Relaxed structures: V2WMoS8

Biaxial strain was applied to V2WMoS8 in the (0001) plane. Positive strain is tensile. The atoms and the rest of the lattice relaxed, so that the only stress is the imposed one.

V2WMoS8 (P-6m2), -1% biaxial strain in the (0001) plane, spin-polarized, relaxed in PBE+D3(BJ) (VASP):
{"group": "P-6m2", "cell": {"a": 3.113, "c": 23.746}, "sites": [["Mo", "1a", 0, 0, 0], ["S", "2g", 0, 0, 0.1868], ["S", "2g", 0, 0, 0.3122], ["S", "2h", "1/3", "2/3", 0.0663], ["S", "2h", "1/3", "2/3", 0.4331], ["V", "2h", "1/3", "2/3", 0.2495], ["W", "1b", 0, 0, 0.5]]}

V2WMoS8 (P-6m2), -2% biaxial strain in the (0001) plane, spin-polarized, relaxed in PBE+D3(BJ) (VASP):
{"group": "P-6m2", "cell": {"a": 3.082, "c": 23.833}, "sites": [["Mo", "1a", 0, 0, 0], ["S", "2g", 0, 0, 0.1868], ["S", "2g", 0, 0, 0.3124], ["S", "2h", "1/3", "2/3", 0.0666], ["S", "2h", "1/3", "2/3", 0.4329], ["V", "2h", "1/3", "2/3", 0.2495], ["W", "1b", 0, 0, 0.5]]}

V2WMoS8 (P-6m2), -3% biaxial strain in the (0001) plane, spin-polarized, relaxed in PBE+D3(BJ) (VASP):
{"group": "P-6m2", "cell": {"a": 3.05, "c": 23.919}, "sites": [["Mo", "1a", 0, 0, 0], ["S", "2g", 0, 0, 0.1867], ["S", "2g", 0, 0, 0.3126], ["S", "2h", "1/3", "2/3", 0.0668], ["S", "2h", "1/3", "2/3", 0.4326], ["V", "2h", "1/3", "2/3", 0.2496], ["W", "1b", 0, 0, 0.5]]}

V2WMoS8 (P-6m2), -3% biaxial strain in the (0001) plane, other dimensions held, spin-polarized, relaxed in PBE+D3(BJ) (VASP):
{"group": "P-6m2", "cell": {"a": 3.05, "c": 23.66}, "sites": [["Mo", "1a", 0, 0, 0], ["S", "2g", 0, 0, 0.1861], ["S", "2g", 0, 0, 0.3131], ["S", "2h", "1/3", "2/3", 0.0675], ["S", "2h", "1/3", "2/3", 0.4319], ["V", "2h", "1/3", "2/3", 0.2495], ["W", "1b", 0, 0, 0.5]]}
